Relaxed structures: Ga6N4PAs

In Ga6N4PAs, one Ga atom in 18 (site 5 of 6) was replaced by Fe or Sn. All runs used one cell of 36 atoms, in which the atoms and the lattice relaxed.

Fe substituting for Ga (site 5 of 6) in Ga6N4PAs (P3m1), 1 in 18, spin-polarized, relaxed in r2SCAN (VASP):
{"group": "P31m", "cell": {"a": 5.918, "c": 17.028}, "sites": [["As", "1a", 0, 0, 0.6393], ["As", "2b", "1/3", "2/3", 0.6353], ["Fe", "1a", 0, 0, 0.8529], ["Ga", "1a", 0, 0, 0.1479], ["Ga", "1a", 0, 0, 0.4969], ["Ga", "2b", "1/3", "2/3", 0.1486], ["Ga", "2b", "1/3", "2/3", 0.4938], ["Ga", "2b", "1/3", "2/3", 0.8551], ["Ga", "3c", 0, 0.6619, 0.7095], ["Ga", "3c", 0, 0.6673, 0.2959], ["Ga", "3c", 0, 0.6684, 0.0017], ["N", "1a", 0, 0, 0.2639], ["N", "1a", 0, 0, 0.971], ["N", "2b", "1/3", "2/3", 0.2645], ["N", "2b", "1/3", "2/3", 0.9699], ["N", "3c", 0, 0.652, 0.8211], ["N", "3c", 0, 0.6659, 0.1174], ["P", "3c", 0, 0.669, 0.4357]]}

Fe substituting for Ga (site 5 of 6) in Ga6N4PAs (P3m1), 1 in 18, spin-polarized, relaxed in PBEsol (VASP):
{"group": "P31m", "cell": {"a": 5.882, "c": 17.064}, "sites": [["As", "1a", 0, 0, 0.3614], ["As", "2b", "1/3", "2/3", 0.3647], ["Fe", "1a", 0, 0, 0.147], ["Ga", "1a", 0, 0, 0.5032], ["Ga", "1a", 0, 0, 0.8526], ["Ga", "2b", "1/3", "2/3", 0.1441], ["Ga", "2b", "1/3", "2/3", 0.5058], ["Ga", "2b", "1/3", "2/3", 0.8519], ["Ga", "3c", 0, 0.3307, 0.9986], ["Ga", "3c", 0, 0.3327, 0.7053], ["Ga", "3c", 0, 0.3371, 0.2883], ["N", "1a", 0, 0, 0.0291], ["N", "1a", 0, 0, 0.7367], ["N", "2b", "1/3", "2/3", 0.0298], ["N", "2b", "1/3", "2/3", 0.7361], ["N", "3c", 0, 0.3341, 0.8828], ["N", "3c", 0, 0.3471, 0.1778], ["P", "3c", 0, 0.3312, 0.5657]]}

Sn substituting for Ga (site 5 of 6) in Ga6N4PAs (P3m1), 1 in 18, relaxed in r2SCAN (VASP):
{"group": "P31m", "cell": {"a": 5.977, "c": 17.073}, "sites": [["As", "1a", 0, 0, 0.3538], ["As", "2b", "1/3", "2/3", 0.3694], ["Ga", "1a", 0, 0, 0.4985], ["Ga", "1a", 0, 0, 0.8509], ["Ga", "2b", "1/3", "2/3", 0.1432], ["Ga", "2b", "1/3", "2/3", 0.5104], ["Ga", "2b", "1/3", "2/3", 0.8499], ["Ga", "3c", 0, 0.3318, 0.7036], ["Ga", "3c", 0, 0.335, 0.9962], ["Ga", "3c", 0, 0.3537, 0.2912], ["N", "1a", 0, 0, 0.0277], ["N", "1a", 0, 0, 0.736], ["N", "2b", "1/3", "2/3", 0.0278], ["N", "2b", "1/3", "2/3", 0.7347], ["N", "3c", 0, 0.3339, 0.8812], ["N", "3c", 0, 0.4046, 0.1814], ["P", "3c", 0, 0.3247, 0.5645], ["Sn", "1a", 0, 0, 0.1576]]}

Sn substituting for Ga (site 5 of 6) in Ga6N4PAs (P3m1), 1 in 18, relaxed in PBEsol (VASP):
{"group": "P31m", "cell": {"a": 5.945, "c": 17.115}, "sites": [["As", "1a", 0, 0, 0.3511], ["As", "2b", "1/3", "2/3", 0.3705], ["Ga", "1a", 0, 0, 0.4952], ["Ga", "1a", 0, 0, 0.8513], ["Ga", "2b", "1/3", "2/3", 0.142], ["Ga", "2b", "1/3", "2/3", 0.5115], ["Ga", "2b", "1/3", "2/3", 0.8503], ["Ga", "3c", 0, 0.3314, 0.7049], ["Ga", "3c", 0, 0.3345, 0.9961], ["Ga", "3c", 0, 0.3576, 0.2899], ["N", "1a", 0, 0, 0.0276], ["N", "1a", 0, 0, 0.7368], ["N", "2b", "1/3", "2/3", 0.0274], ["N", "2b", "1/3", "2/3", 0.7352], ["N", "3c", 0, 0.3339, 0.8814], ["N", "3c", 0, 0.4053, 0.1807], ["P", "3c", 0, 0.3205, 0.5657], ["Sn", "1a", 0, 0, 0.1579]]}
